Relaxed structures: BSi2As

Hydrostatic pressure was applied to BSi2As. The atoms and the lattice relaxed at each pressure.

BSi2As (I-42d), relaxed in vdW-DF3-opt2 (Quantum ESPRESSO):
{"group": "I-42d", "cell": {"a": 5.108, "c": 10.073}, "sites": [["As", "4b", 0, 0, 0.5], ["B", "4a", 0, 0, 0], ["Si", "8d", 0.1853, 0.75, 0.125]]}

BSi2As (I-42d), relaxed in r2SCAN+D4 (our DFT code):
{"group": "I-42d", "cell": {"a": 5.069, "c": 10.012}, "sites": [["As", "4b", 0, 0, 0.5], ["B", "4a", 0, 0, 0], ["Si", "8d", 0.1879, 0.75, 0.125]]}

BSi2As (I-42d), relaxed in r2SCAN0 (our DFT code):
{"group": "I-42d", "cell": {"a": 5.061, "c": 10.003}, "sites": [["As", "4b", 0, 0, 0.5], ["B", "4a", 0, 0, 0], ["Si", "8d", 0.1887, 0.75, 0.125]]}

BSi2As (I-42d), at 1.5 GPa, relaxed in HSE06 (our DFT code):
{"group": "I-42d", "cell": {"a": 5.055, "c": 9.986}, "sites": [["As", "4b", 0, 0, 0.5], ["B", "4a", 0, 0, 0], ["Si", "8d", 0.1875, 0.75, 0.125]]}

BSi2As (I-42d), at 1.5 GPa, relaxed in PBEsol (our DFT code):
{"group": "I-42d", "cell": {"a": 5.051, "c": 9.971}, "sites": [["As", "4b", 0, 0, 0.5], ["B", "4a", 0, 0, 0], ["Si", "8d", 0.1859, 0.75, 0.125]]}

BSi2As (I-42d), at 1.5 GPa, relaxed in r2SCAN (our DFT code):
{"group": "I-42d", "cell": {"a": 5.063, "c": 9.999}, "sites": [["As", "4b", 0, 0, 0.5], ["B", "4a", 0, 0, 0], ["Si", "8d", 0.1877, 0.75, 0.125]]}

BSi2As (I-42d), at 1.5 GPa, relaxed in LDA (GPAW):
{"group": "I-42d", "cell": {"a": 5.024, "c": 9.917}, "sites": [["As", "4b", 0, 0, 0.5], ["B", "4a", 0, 0, 0], ["Si", "8d", 0.1855, 0.75, 0.125]]}

BSi2As (I-42d), at 1.5 GPa, relaxed in vdW-DF3-opt2 (Quantum ESPRESSO):
{"group": "I-42d", "cell": {"a": 5.085, "c": 10.026}, "sites": [["As", "4b", 0, 0, 0.5], ["B", "4a", 0, 0, 0], ["Si", "8d", 0.1851, 0.75, 0.125]]}

BSi2As (I-42d), at 1.5 GPa, relaxed in r2SCAN+D4 (our DFT code):
{"group": "I-42d", "cell": {"a": 5.048, "c": 9.969}, "sites": [["As", "4b", 0, 0, 0.5], ["B", "4a", 0, 0, 0], ["Si", "8d", 0.1876, 0.75, 0.125]]}

BSi2As (I-42d), at 1.5 GPa, relaxed in r2SCAN0 (our DFT code):
{"group": "I-42d", "cell": {"a": 5.04, "c": 9.962}, "sites": [["As", "4b", 0, 0, 0.5], ["B", "4a", 0, 0, 0], ["Si", "8d", 0.1884, 0.75, 0.125]]}

BSi2As (I-42d), at 3 GPa, relaxed in HSE06 (our DFT code):
{"group": "I-42d", "cell": {"a": 5.035, "c": 9.945}, "sites": [["As", "4b", 0, 0, 0.5], ["B", "4a", 0, 0, 0], ["Si", "8d", 0.1872, 0.75, 0.125]]}

BSi2As (I-42d), at 3 GPa, relaxed in PBEsol (our DFT code):
{"group": "I-42d", "cell": {"a": 5.03, "c": 9.929}, "sites": [["As", "4b", 0, 0, 0.5], ["B", "4a", 0, 0, 0], ["Si", "8d", 0.1857, 0.75, 0.125]]}

BSi2As (I-42d), at 3 GPa, relaxed in r2SCAN (our DFT code):
{"group": "I-42d", "cell": {"a": 5.043, "c": 9.958}, "sites": [["As", "4b", 0, 0, 0.5], ["B", "4a", 0, 0, 0], ["Si", "8d", 0.1875, 0.75, 0.125]]}

BSi2As (I-42d), at 3 GPa, relaxed in LDA (GPAW):
{"group": "I-42d", "cell": {"a": 5.004, "c": 9.877}, "sites": [["As", "4b", 0, 0, 0.5], ["B", "4a", 0, 0, 0], ["Si", "8d", 0.1853, 0.75, 0.125]]}

BSi2As (I-42d), at 3 GPa, relaxed in vdW-DF3-opt2 (Quantum ESPRESSO):
{"group": "I-42d", "cell": {"a": 5.063, "c": 9.981}, "sites": [["As", "4b", 0, 0, 0.5], ["B", "4a", 0, 0, 0], ["Si", "8d", 0.1849, 0.75, 0.125]]}

BSi2As (I-42d), at 3 GPa, relaxed in r2SCAN+D4 (our DFT code):
{"group": "I-42d", "cell": {"a": 5.027, "c": 9.929}, "sites": [["As", "4b", 0, 0, 0.5], ["B", "4a", 0, 0, 0], ["Si", "8d", 0.1874, 0.75, 0.125]]}

BSi2As (I-42d), at 3 GPa, relaxed in r2SCAN0 (our DFT code):
{"group": "I-42d", "cell": {"a": 5.021, "c": 9.923}, "sites": [["As", "4b", 0, 0, 0.5], ["B", "4a", 0, 0, 0], ["Si", "8d", 0.1882, 0.75, 0.125]]}

BSi2As (I-42d), at 4.5 GPa, relaxed in HSE06 (our DFT code):
{"group": "I-42d", "cell": {"a": 5.016, "c": 9.906}, "sites": [["As", "4b", 0, 0, 0.5], ["B", "4a", 0, 0, 0], ["Si", "8d", 0.187, 0.75, 0.125]]}

BSi2As (I-42d), at 4.5 GPa, relaxed in PBEsol (our DFT code):
{"group": "I-42d", "cell": {"a": 5.011, "c": 9.89}, "sites": [["As", "4b", 0, 0, 0.5], ["B", "4a", 0, 0, 0], ["Si", "8d", 0.1855, 0.75, 0.125]]}

BSi2As (I-42d), at 4.5 GPa, relaxed in r2SCAN (our DFT code):
{"group": "I-42d", "cell": {"a": 5.024, "c": 9.918}, "sites": [["As", "4b", 0, 0, 0.5], ["B", "4a", 0, 0, 0], ["Si", "8d", 0.1873, 0.75, 0.125]]}

BSi2As (I-42d), at 4.5 GPa, relaxed in LDA (GPAW):
{"group": "I-42d", "cell": {"a": 4.985, "c": 9.839}, "sites": [["As", "4b", 0, 0, 0.5], ["B", "4a", 0, 0, 0], ["Si", "8d", 0.1851, 0.75, 0.125]]}

BSi2As (I-42d), at 4.5 GPa, relaxed in vdW-DF3-opt2 (Quantum ESPRESSO):
{"group": "I-42d", "cell": {"a": 5.043, "c": 9.939}, "sites": [["As", "4b", 0, 0, 0.5], ["B", "4a", 0, 0, 0], ["Si", "8d", 0.1847, 0.75, 0.125]]}

BSi2As (I-42d), at 4.5 GPa, relaxed in r2SCAN+D4 (our DFT code):
{"group": "I-42d", "cell": {"a": 5.008, "c": 9.89}, "sites": [["As", "4b", 0, 0, 0.5], ["B", "4a", 0, 0, 0], ["Si", "8d", 0.1872, 0.75, 0.125]]}

BSi2As (I-42d), at 4.5 GPa, relaxed in r2SCAN0 (our DFT code):
{"group": "I-42d", "cell": {"a": 5.003, "c": 9.886}, "sites": [["As", "4b", 0, 0, 0.5], ["B", "4a", 0, 0, 0], ["Si", "8d", 0.188, 0.75, 0.125]]}
